Relaxed structures: HfSnGe2O8

Biaxial strain was applied to HfSnGe2O8 in the (001) plane. Positive strain is tensile. Indices refer to the conventional cell of the ordered crystal (Cmm2). On the tetragonal axes of the simpler crystal in which Sn and Hf aren't told apart, (001) is of the type {001}. The atoms and the rest of the lattice relaxed, so that the only stress is the imposed one.

HfSnGe2O8 (Cmm2), relaxed in LDA (GPAW):
{"group": "Cmm2", "cell": {"a": 6.438, "b": 6.483, "c": 6.084}, "sites": [["Ge", "2a", 0, 0, 0.5072], ["Ge", "2b", 0, 0.5, 0.7422], ["Hf", "2a", 0, 0, 0.9933], ["O", "4d", 0.1873, 0, 0.2685], ["O", "4d", 0.2022, 0, 0.7355], ["O", "4e", 0, 0.2983, 0.5142], ["O", "4e", 0, 0.3141, 0.9823], ["Sn", "2b", 0, 0.5, 0.2561]]}

HfSnGe2O8 (Cmm2), relaxed in LAK (VASP):
{"group": "Cmm2", "cell": {"a": 6.529, "b": 6.568, "c": 6.151}, "sites": [["Ge", "2a", 0, 0, 0.5063], ["Ge", "2b", 0, 0.5, 0.7429], ["Hf", "2a", 0, 0, 0.9927], ["O", "4d", 0.1871, 0, 0.2675], ["O", "4d", 0.2013, 0, 0.7356], ["O", "4e", 0, 0.2992, 0.5145], ["O", "4e", 0, 0.3139, 0.9832], ["Sn", "2b", 0, 0.5, 0.2566]]}

HfSnGe2O8 (Cmm2), +0.75% biaxial strain in the (001) plane, relaxed in PBEsol (VASP):
{"group": "Cmm2", "cell": {"a": 6.547, "b": 6.586, "c": 6.096}, "sites": [["Ge", "2a", 0, 0, 0.5069], ["Ge", "2b", 0, 0.5, 0.7428], ["Hf", "2a", 0, 0, 0.9923], ["O", "4d", 0.1858, 0, 0.2679], ["O", "4d", 0.2012, 0, 0.7361], ["O", "4e", 0, 0.299, 0.5157], ["O", "4e", 0, 0.3132, 0.9813], ["Sn", "2b", 0, 0.5, 0.2561]]}

HfSnGe2O8 (Cmm2), +1.5% biaxial strain in the (001) plane, relaxed in PBEsol (VASP):
{"group": "Cmm2", "cell": {"a": 6.596, "b": 6.635, "c": 6.069}, "sites": [["Ge", "2a", 0, 0, 0.4934], ["Ge", "2b", 0, 0.5, 0.257], ["Hf", "2a", 0, 0, 0.0078], ["O", "4d", 0.1858, 0, 0.7321], ["O", "4d", 0.2007, 0, 0.2639], ["O", "4e", 0, 0.2997, 0.4842], ["O", "4e", 0, 0.3131, 0.0186], ["Sn", "2b", 0, 0.5, 0.744]]}

HfSnGe2O8 (Cmm2), +2.25% biaxial strain in the (001) plane, relaxed in PBEsol (VASP):
{"group": "Cmm2", "cell": {"a": 6.645, "b": 6.684, "c": 6.043}, "sites": [["Ge", "2a", 0, 0, 0.5063], ["Ge", "2b", 0, 0.5, 0.7431], ["Hf", "2a", 0, 0, 0.9921], ["O", "4d", 0.1856, 0, 0.2679], ["O", "4d", 0.2001, 0, 0.7361], ["O", "4e", 0, 0.3005, 0.5159], ["O", "4e", 0, 0.3131, 0.9814], ["Sn", "2b", 0, 0.5, 0.2559]]}

HfSnGe2O8 (Cmm2), +2.25% biaxial strain in the (001) plane, relaxed in LDA (GPAW):
{"group": "Cmm2", "cell": {"a": 6.583, "b": 6.629, "c": 6.0}, "sites": [["Ge", "2a", 0, 0, 0.5062], ["Ge", "2b", 0, 0.5, 0.7427], ["Hf", "2a", 0, 0, 0.9927], ["O", "4d", 0.1873, 0, 0.2684], ["O", "4d", 0.2014, 0, 0.7356], ["O", "4e", 0, 0.2999, 0.5145], ["O", "4e", 0, 0.3137, 0.9826], ["Sn", "2b", 0, 0.5, 0.256]]}

HfSnGe2O8 (Cmm2), +2.25% biaxial strain in the (001) plane, relaxed in LAK (VASP):
{"group": "Cmm2", "cell": {"a": 6.676, "b": 6.716, "c": 6.071}, "sites": [["Ge", "2a", 0, 0, 0.5055], ["Ge", "2b", 0, 0.5, 0.7433], ["Hf", "2a", 0, 0, 0.9923], ["O", "4d", 0.1866, 0, 0.2675], ["O", "4d", 0.1994, 0, 0.7356], ["O", "4e", 0, 0.3016, 0.5148], ["O", "4e", 0, 0.3141, 0.9833], ["Sn", "2b", 0, 0.5, 0.2564]]}

HfSnGe2O8 (Cmm2), +2.25% biaxial strain in the (001) plane, other dimensions held, relaxed in PBEsol (VASP):
{"group": "Cmm2", "cell": {"a": 6.645, "b": 6.684, "c": 6.124}, "sites": [["Ge", "2a", 0, 0, 0.5064], ["Ge", "2b", 0, 0.5, 0.7431], ["Hf", "2a", 0, 0, 0.9919], ["O", "4d", 0.185, 0, 0.2675], ["O", "4d", 0.1992, 0, 0.7363], ["O", "4e", 0, 0.3011, 0.5159], ["O", "4e", 0, 0.3135, 0.9815], ["Sn", "2b", 0, 0.5, 0.2562]]}
